YAlGa (P-6m2)

YAlGa was built from YAlSi (P-6m2) by replacing Si by Ga.

The geometry is from r2SCAN (500 eV cutoff) under symmetry constraints. Values from PBEsol follow a separate relaxation.

Computing times, on virtual CPUs of a shared AMD EPYC server
Method | k-points | One run
r2SCAN | 11×11×10 | 32 s on 1 CPU
PBEsol | 11×11×10 | 24 s on 1 CPU
r2SCAN+D3(BJ)-ATM | 11×11×10 | 17 s on 1 CPU
HSE06 | 9×9×8 | 60 s on 2 CPUs
HISS | 9×9×8 | 61 s on 2 CPUs
One run is the wall time to compute the 3-atom cell from scratch, at fixed geometry with those k-points, plus any analysis of its bands, orbitals and charges, which differs between methods.

The plasma energy is the unscreened one, from the bands' slopes on the Fermi surface, which was sampled on a fine grid of its own, and not on the k-mesh. It is not the plasmon's energy, which is shifted by transitions between bands. Among metals that have been measured, Drude fits to optical data mostly come within 10% of such values for simple and noble metals. They are up to about 40% lower for transition metals and their compounds, and lower still for strongly correlated ones. The mean over directions is a root mean square. The resistivity is only the part that phonons cause in a perfect, ordered crystal, by the Boltzmann equation with harmonic phonons and no thermal expansion. In tests, half of 74 compounds measured 1.1 to 2 times r2SCAN's value, or 1.2 to 2.1 times PBEsol's, in part from their defects. A quarter measured more, carbides often several times as much, and a few about a third less than was computed. The mean over directions is the inverse of the mean conductivity, and is near a polycrystal's value.

Formation energy (eV/atom): r2SCAN gives −0.668, PBEsol gives −0.628
Volume per atom (Å³): r2SCAN gives 20.87, PBEsol gives 19.90
Resistivity from phonons at 300 K (mean over directions), in μΩ cm: PBEsol gives 26.6
Drude plasma energy (mean over directions), in eV: r2SCAN gives 4.79, PBEsol gives 4.60

It has no band gap in r2SCAN, and the states at the Fermi level are mainly Y d and Ga p. It has none in HSE06 or HISS either.

At 0 K, PBEsol finds no imaginary vibration in a supercell of 144 atoms.

The crystal is hexagonal (P-6m2). Its primitive cell in POSCAR format:
YAlGa
1.0
4.3254 0 0
-2.1627 3.7459 0
0 0 3.8635
Al Ga Y
1 1 1
Direct
0.3333 0.6667 0.5
0.6667 0.3333 0.5
0 0 0